Crystal record: W3Pd3Si2Ge (P-6)

W3Pd3Si2Ge was derived from WPdGe (P-62m; itself made from TiPdGe by substitution) by replacing 66.7% of the Ge by Si in an ordered pattern.

We optimised the atoms and lattice with plane-wave PBEsol in GPAW, keeping the symmetry. We then ran r2SCAN (VASP) on the result. For comparison we relaxed it with the machine-learned potential PET-OMat-S.

Computing times, on virtual CPUs of a shared server
Method | k-points | One run
PBEsol (GPAW) | 6×6×8 | 1.9 min on 4 CPUs
r2SCAN (VASP) | 6×6×8 | not given
PET-OMat-S | n/a | under 1 s on 1 CPU
One run is the wall time to compute the 9-atom cell from scratch, at fixed geometry with those k-points, plus any analysis of its bands, orbitals and charges, which differs between methods.

The density of states is a broadened average over interpolated bands, and can be 20% or more from the value at the Fermi level itself.

Method | Formation energy (eV/atom) | Volume per atom (Å³) | Bulk modulus (GPa) | Density of states within 0.4 eV of E_F (states/eV per atom)
PBEsol | −0.140 | 14.45 | n/a | 0.63
PET-OMat-S | −0.070 | 14.87 | 206 | n/a
r2SCAN | n/a | n/a | n/a | 0.57

It has no band gap in PBEsol, and the states at the Fermi level are mainly W d and Pd d.

At 0 K, PET-OMat-S finds no imaginary vibration in a supercell of 72 atoms.

The crystal is hexagonal (P-6). Its primitive cell in POSCAR format:
W3Pd3Si2Ge
1.0
6.2162 0 0
-3.1081 5.3834 0
0 0 3.8853
Ge Si Pd W
1 2 3 3
Direct
0.6667 0.3333 0.5
0 0 0
0.3333 0.6667 0.5
0.0008 0.2539 0.5
0.7461 0.7469 0.5
0.2531 0.9992 0.5
0.4031 0.4254 0
0.5746 0.9777 0
0.0223 0.5969 0